Relaxed structures: Mo2Fe

The outermost plane of Mo on both faces of a (001) film of Mo2Fe was replaced by Mn, W or Re. The film has 6 atoms in its cell. They relaxed, at the in-plane lattice that an earlier step gave it.

A (001) film of Mo2Fe, about 13 Å thick ({110} on the underlying cubic axes), spin-polarized, relaxed in PBE (Quantum ESPRESSO):
6
Lattice="2.654 -0.0001 0 -0.7879 2.5344 0 0 0 23.583" pbc="T T F"
Mo 0 0 6.528
Fe 0.933 1.267 8.559
Mo 0 0 10.65
Mo 0.933 1.267 12.932
Fe 0 0 15.024
Mo 0.933 1.267 17.055

A (001) film of Mo2Fe, about 13 Å thick ({110} on the underlying cubic axes), with W for the outermost Mo, spin-polarized, relaxed in PBE (Quantum ESPRESSO):
6
Lattice="2.654 -0.0001 0 -0.7879 2.5344 0 0 0 23.515" pbc="T T F"
W 0 0 6.496
Fe 0.933 1.267 8.528
Mo 0 0 10.619
Mo 0.933 1.267 12.896
Fe 0 0 14.987
W 0.933 1.267 17.019

A (001) film of Mo2Fe, about 13 Å thick ({110} on the underlying cubic axes), with Re for the outermost Mo, spin-polarized, relaxed in PBE (Quantum ESPRESSO):
6
Lattice="2.654 -0.0001 0 -0.7879 2.5344 0 0 0 23.515" pbc="T T F"
Re 0 0 6.511
Fe 0.933 1.267 8.507
Mo 0 0 10.611
Mo 0.933 1.267 12.904
Fe 0 0 15.008
Re 0.933 1.267 17.004
